Computed properties of V12GeAs3 (Fm-3)

V12GeAs3 was modelled from V3Ge (Pm-3n) by replacing 75% of the Ge by As in an ordered pattern.

Method
r2SCAN: meta-GGA DFT (VASP), gave the structure
PBEsol: plane-wave DFT (GPAW), relaxed for itself
PET-OMat-S: machine-learned potential, relaxed for itself
LDA: plane-wave DFT (VASP), at the r2SCAN geometry

Computing times, on virtual CPUs of a shared AMD EPYC server
Method | k-points | One run
r2SCAN (VASP) | 7×7×7 | not given
PBEsol (GPAW) | 7×7×7 | 6.2 min on 6 CPUs
LDA (VASP) | 7×7×7 | not given
rMS-RPBEl (VASP) | 7×7×7 | not given
PET-OMat-S | n/a | under 1 s on 1 CPU
PBEsol+DMFT (w2dynamics) | 6×6×6 | not given
One run is the wall time to compute the 16-atom cell from scratch, at fixed geometry with those k-points, plus any analysis of its bands, orbitals and charges, which differs between methods. DMFT's k-points and times are for primitive cells, which can have fewer atoms, and one run covers its bands and all the iterations of its loop.

The density of states is a broadened average over interpolated bands, and can be 20% or more from the value at the Fermi level itself.

Structure
Cubic, Fm-3 (No. 202), with a = 9.436 Å
V 48h (0, 0.250, 0.126)
As 8c (1/4, 1/4, 1/4), 4b (0, 0, 1/2)
Ge 4a (0, 0, 0)

Properties
Method | Formation energy (eV/atom) | Volume per atom (Å³) | Bulk modulus (GPa) | Density of states within 0.4 eV of E_F (states/eV per atom)
r2SCAN | −0.493 | 13.13 | n/a | 0.87
PBEsol | −0.479 | 12.94 | n/a | 0.99
PET-OMat-S | −0.407 | 13.31 | 167 | n/a
LDA | n/a | n/a | n/a | 1.02

It has no band gap in r2SCAN, and the states at the Fermi level are mainly V d. Dynamical mean-field theory (PBEsol+DMFT in w2dynamics; U = 4.9 eV and J = 0.64 eV on V d; a static U of 2 eV on As p) describes the paramagnet at 600 K. Such results depend on U and J, and some true Mott insulators stay metals. The paramagnet is a Fermi liquid. It has a mass enhancement of 1.3 and no large unscreened d moment.

Stability
At 0 K, PET-OMat-S finds no imaginary vibration at the zone centre. Its r2SCAN energy of mixing from V3Ge and V3As in the Pm-3n structure is −4 meV/atom.